Relaxed structures: SnS2

In SnS2, every Sn atom was replaced by Ti, Zr or W. Each began in the structure of SnS2, and the atoms and the lattice relaxed within its symmetry.

TiS2 (I-42d), relaxed in PBEsol (VASP):
{"group": "I-42d", "cell": {"a": 5.387, "c": 9.956}, "sites": [["S", "8d", 0.2451, 0.25, 0.125], ["Ti", "4a", 0, 0, 0]]}

ZrS2 (I-42d), relaxed in PBEsol (VASP):
{"group": "I-42d", "cell": {"a": 5.733, "c": 10.636}, "sites": [["S", "8d", 0.2435, 0.25, 0.125], ["Zr", "4a", 0, 0, 0]]}

WS2 (I-42d), unstable to distortion according to a learned potential, relaxed in PBEsol (VASP):
{"group": "I-42d", "cell": {"a": 5.183, "c": 9.428}, "sites": [["S", "8d", 0.2241, 0.25, 0.625], ["W", "4a", 0, 0, 0]]}

WS2 (I-42d), held on the lattice of SnS2, relaxed in PBEsol (VASP):
{"group": "I-42d", "cell": {"a": 5.744, "c": 10.016}, "sites": [["S", "8d", 0.2113, 0.25, 0.125], ["W", "4a", 0, 0, 0]]}
